Relaxed structures: Hf2ZrNbS8

Hydrostatic pressure was applied to Hf2ZrNbS8. The atoms and the lattice relaxed at each pressure.

Hf2ZrNbS8 (P3m1), at 2 GPa, relaxed in r2SCAN+D3(BJ) (VASP):
{"group": "P3m1", "cell": {"a": 3.545, "c": 22.665}, "sites": [["Hf", "1a", 0, 0, 0.2483], ["Hf", "1a", 0, 0, 0.4998], ["Nb", "1a", 0, 0, 0.0002], ["S", "1b", "1/3", "2/3", 0.0637], ["S", "1b", "1/3", "2/3", 0.3126], ["S", "1b", "1/3", "2/3", 0.5641], ["S", "1b", "1/3", "2/3", 0.8175], ["S", "1c", "2/3", "1/3", 0.1839], ["S", "1c", "2/3", "1/3", 0.4355], ["S", "1c", "2/3", "1/3", 0.686], ["S", "1c", "2/3", "1/3", 0.9366], ["Zr", "1a", 0, 0, 0.7517]]}

Hf2ZrNbS8 (P3m1), at 2 GPa, relaxed in rev-vdW-DF2 (Quantum ESPRESSO):
{"group": "P3m1", "cell": {"a": 3.531, "c": 22.611}, "sites": [["Hf", "1a", 0, 0, 0.2483], ["Hf", "1a", 0, 0, 0.4999], ["Nb", "1a", 0, 0, 0.0001], ["S", "1b", "1/3", "2/3", 0.0648], ["S", "1b", "1/3", "2/3", 0.3138], ["S", "1b", "1/3", "2/3", 0.5654], ["S", "1b", "1/3", "2/3", 0.8186], ["S", "1c", "2/3", "1/3", 0.1827], ["S", "1c", "2/3", "1/3", 0.4343], ["S", "1c", "2/3", "1/3", 0.685], ["S", "1c", "2/3", "1/3", 0.9354], ["Zr", "1a", 0, 0, 0.7517]]}

Hf2ZrNbS8 (P3m1), at 4 GPa, relaxed in r2SCAN+D3(BJ) (VASP):
{"group": "P3m1", "cell": {"a": 3.519, "c": 22.216}, "sites": [["Hf", "1a", 0, 0, 0.2484], ["Hf", "1a", 0, 0, 0.4998], ["Nb", "1a", 0, 0, 0.0002], ["S", "1b", "1/3", "2/3", 0.0652], ["S", "1b", "1/3", "2/3", 0.3141], ["S", "1b", "1/3", "2/3", 0.5656], ["S", "1b", "1/3", "2/3", 0.819], ["S", "1c", "2/3", "1/3", 0.1824], ["S", "1c", "2/3", "1/3", 0.4339], ["S", "1c", "2/3", "1/3", 0.6844], ["S", "1c", "2/3", "1/3", 0.9353], ["Zr", "1a", 0, 0, 0.7517]]}

Hf2ZrNbS8 (P3m1), at 4 GPa, relaxed in rev-vdW-DF2 (Quantum ESPRESSO):
{"group": "P3m1", "cell": {"a": 3.503, "c": 22.175}, "sites": [["Hf", "1a", 0, 0, 0.2484], ["Hf", "1a", 0, 0, 0.4998], ["Nb", "1a", 0, 0, 0.0001], ["S", "1b", "1/3", "2/3", 0.0664], ["S", "1b", "1/3", "2/3", 0.3154], ["S", "1b", "1/3", "2/3", 0.5669], ["S", "1b", "1/3", "2/3", 0.8201], ["S", "1c", "2/3", "1/3", 0.1812], ["S", "1c", "2/3", "1/3", 0.4327], ["S", "1c", "2/3", "1/3", 0.6834], ["S", "1c", "2/3", "1/3", 0.934], ["Zr", "1a", 0, 0, 0.7516]]}

Hf2ZrNbS8 (P3m1), at 6 GPa, relaxed in r2SCAN+D3(BJ) (VASP):
{"group": "P3m1", "cell": {"a": 3.495, "c": 21.897}, "sites": [["Hf", "1a", 0, 0, 0.2485], ["Hf", "1a", 0, 0, 0.4997], ["Nb", "1a", 0, 0, 0.0003], ["S", "1b", "1/3", "2/3", 0.0664], ["S", "1b", "1/3", "2/3", 0.3154], ["S", "1b", "1/3", "2/3", 0.5666], ["S", "1b", "1/3", "2/3", 0.8201], ["S", "1c", "2/3", "1/3", 0.1814], ["S", "1c", "2/3", "1/3", 0.4327], ["S", "1c", "2/3", "1/3", 0.6831], ["S", "1c", "2/3", "1/3", 0.9342], ["Zr", "1a", 0, 0, 0.7515]]}

Hf2ZrNbS8 (P3m1), at 6 GPa, relaxed in rev-vdW-DF2 (Quantum ESPRESSO):
{"group": "P3m1", "cell": {"a": 3.477, "c": 21.868}, "sites": [["Hf", "1a", 0, 0, 0.2484], ["Hf", "1a", 0, 0, 0.4999], ["Nb", "1a", 0, 0, 0.0002], ["S", "1b", "1/3", "2/3", 0.0675], ["S", "1b", "1/3", "2/3", 0.3165], ["S", "1b", "1/3", "2/3", 0.5681], ["S", "1b", "1/3", "2/3", 0.8214], ["S", "1c", "2/3", "1/3", 0.1799], ["S", "1c", "2/3", "1/3", 0.4316], ["S", "1c", "2/3", "1/3", 0.6822], ["S", "1c", "2/3", "1/3", 0.9328], ["Zr", "1a", 0, 0, 0.7516]]}

Hf2ZrNbS8 (P3m1), at 8 GPa, relaxed in r2SCAN+D3(BJ) (VASP):
{"group": "P3m1", "cell": {"a": 3.473, "c": 21.638}, "sites": [["Hf", "1a", 0, 0, 0.2484], ["Hf", "1a", 0, 0, 0.4997], ["Nb", "1a", 0, 0, 0.0003], ["S", "1b", "1/3", "2/3", 0.0673], ["S", "1b", "1/3", "2/3", 0.3163], ["S", "1b", "1/3", "2/3", 0.5676], ["S", "1b", "1/3", "2/3", 0.8212], ["S", "1c", "2/3", "1/3", 0.1803], ["S", "1c", "2/3", "1/3", 0.4317], ["S", "1c", "2/3", "1/3", 0.6823], ["S", "1c", "2/3", "1/3", 0.9333], ["Zr", "1a", 0, 0, 0.7516]]}

Hf2ZrNbS8 (P3m1), at 8 GPa, relaxed in rev-vdW-DF2 (Quantum ESPRESSO):
{"group": "P3m1", "cell": {"a": 3.453, "c": 21.626}, "sites": [["Hf", "1a", 0, 0, 0.2484], ["Hf", "1a", 0, 0, 0.4998], ["Nb", "1a", 0, 0, 0.0002], ["S", "1b", "1/3", "2/3", 0.0685], ["S", "1b", "1/3", "2/3", 0.3175], ["S", "1b", "1/3", "2/3", 0.569], ["S", "1b", "1/3", "2/3", 0.8224], ["S", "1c", "2/3", "1/3", 0.1789], ["S", "1c", "2/3", "1/3", 0.4305], ["S", "1c", "2/3", "1/3", 0.6812], ["S", "1c", "2/3", "1/3", 0.9319], ["Zr", "1a", 0, 0, 0.7516]]}
